Monoclinic ScAlO3 from first principles

The starting structure is a calculated one from the Alexandria database (agm005804068).

How was it computed?
Structure relaxed by r2SCAN in the program VASP. Also run on that structure: the hybrid HSE06 (VASP). Relaxed separately: PBEsol (VASP).

Computing times, on virtual CPUs of a shared Intel Xeon server
Method | k-points | One run
r2SCAN (VASP) | 5×8×4 | 3.9 min on 1 CPU
PBEsol (VASP) | 5×8×4 | 2.1 min on 1 CPU
SCAN (VASP) | 5×8×4 | 5.5 min on 1 CPU
TASK (VASP) | 5×8×4 | 4.5 min on 1 CPU
Hartree-Fock (VASP) | 3×5×2 | 9.5 min on 4 CPUs
HSE06 (VASP) | 3×5×2 | 6.7 min on 4 CPUs
HSE06+BSE (VASP) | 4×7×3 | 6.2 min on 16 CPUs
One run is the wall time to compute the 10-atom cell from scratch, at fixed geometry with those k-points, plus any analysis of its bands, orbitals and charges, which differs between methods. The time of a method with +BSE in its name includes its semilocal bands and screening, but not the run whose gap it borrows.

The thermal expansion is from quasi-harmonic theory to first order, for the perfect crystal. Against 74 measured crystals, r2SCAN's mean coefficient was typically 10% off, and one time in ten 30% or more. PBEsol's was no worse, at 9% and 21%. The phonons were computed in supercells, with k-meshes of their own. The learned potential's expansion is only a rough guide: typically 10% off PBEsol's, and at times a third or more.

Where are the atoms?
Monoclinic, P21/m (No. 11), with a = 5.166 Å, b = 3.243 Å, c = 7.438 Å, β = 107.4°
O 2e (0.805, 1/4, 0.387), 2e (0.351, 1/4, 0.894), 2e (0.235, 1/4, 0.242)
Al 2e (0.525, 1/4, 0.165)
Sc 2e (0.048, 3/4, 0.325)

What is known of its stability?
At 0 K, r2SCAN finds no imaginary vibration at the zone centre.

What does the calculation predict?
Property | r2SCAN | HSE06 | PBEsol
Band gap (eV) | 5.41 | 6.73 | 4.85
Formation energy (eV/atom) | −3.602 | n/a | −3.368
Volume per atom (Å³) | 11.89 | n/a | 11.85
Mean linear thermal expansion coefficient at 300 K (10⁻⁶/K) | 4.47 | n/a | 4.78

In r2SCAN the gap is indirect; the valence edge is mainly O p; the conduction edge is mainly Sc d. Hartree-Fock typically makes a semiconductor's gap 5.9 eV too wide. Hartree-Fock in the program VASP disagrees on the band gap, giving 15.03 eV. Excitons were added by the Bethe-Salpeter equation (HSE06+BSE, in VASP), on PBEsol bands moved rigidly to the gap of HSE06. In tests, such excitons' binding energies lay up to 35% above those of published calculations. The ions are held still. In a polar crystal their screening weakens the real binding, at times severalfold if it is well under 1 eV. The equation's k-mesh and limited bands can put its refractive index 5% off, or 10% near the absorption edge. HSE06's gap is often 1 to 3 eV too narrow in a wide-gap crystal, and about 1 eV in a thin film, which puts the excitons too low by as much, and an index up to 15% too high. In HSE06+BSE, the lowest direct exciton's binding energy is 1.34 eV, the lowest bright exciton's energy is 5.70 eV and the mean refractive index at 589 nm is 1.93. The binding energy counts from the smallest direct gap, and that exciton is dark or weak.